Computed properties of Zr5NbC5 (C2/m)

The starting structure is a calculated one from the Alexandria database (agm003673753).

r2SCAN: meta-GGA DFT (our DFT code), gave the structure
HSE06: hybrid DFT (our DFT code), at the r2SCAN geometry
PBEsol: plane-wave DFT (our DFT code), relaxed for itself
SevenNet-0: machine-learned potential, relaxed for itself

Computing times, on virtual CPUs of a shared AMD EPYC server
Method | k-points | One run
r2SCAN (our DFT code) | 8×8×5 | 79 s on 1 CPU
r2SCAN (VASP) | 8×8×5 | not given
PBEsol (our DFT code) | 8×8×5 | 64 s on 1 CPU
r2SCAN+SOC (our DFT code) | 8×8×5 | 3.8 min on 4 CPUs
HSE06 (our DFT code) | 8×8×5 | 54 s on 8 CPUs
SevenNet-0 | n/a | under 1 s on 1 CPU
One run is the wall time to compute the 11-atom cell from scratch, at fixed geometry with those k-points, plus any analysis of its bands, orbitals and charges, which differs between methods.

The formation energy's elemental references include diamond-cubic C. HSE06 tends to make a metal's bands too wide and its moments too large, so a GGA is often nearer to measurement. The density of states is a broadened average over interpolated bands, and can be 20% or more from the value at the Fermi level itself.

Property | r2SCAN | HSE06 | PBEsol | SevenNet-0
Formation energy (eV/atom) | −0.927 | n/a | −0.828 | −0.743
Volume per atom (Å³) | 13.83 | n/a | 13.47 | 14.00
Bulk modulus (GPa) | n/a | n/a | 219 | 215
Density of states within 0.4 eV of E_F (states/eV per atom) | 0.31 | 0.26 | 0.33 | n/a
Shear modulus (GPa) | n/a | n/a | 148 | 103
Debye temperature from elasticity (K) | n/a | n/a | 645 | 546
Highest phonon at Γ (cm⁻¹) | n/a | n/a | 609 | 619

It has no band gap in r2SCAN, and the states at the Fermi level are mainly Zr d. It has none in HSE06 either.

At 0 K, PBEsol finds no imaginary vibration at the zone centre, though SevenNet-0 finds it unstable, with imaginary vibration at the zone centre (down to 112i cm⁻¹).

The crystal is monoclinic (C2/m). Its primitive cell in fractional coordinates:
a, b, c = 5.701, 5.701, 6.608 Å; α, β, γ = 106.75°, 106.75°, 48.29°
C 0.5 0.5 0.5
C 0.1634 0.1634 0.8294
C 0.8366 0.8366 0.1706
C 0.1659 0.1659 0.3358
C 0.8341 0.8341 0.6642
Zr 0 0 0
Zr 0.3251 0.3251 0.1717
Zr 0.6749 0.6749 0.8283
Zr 0.33 0.33 0.6549
Zr 0.67 0.67 0.3451
Nb 0 0 0.5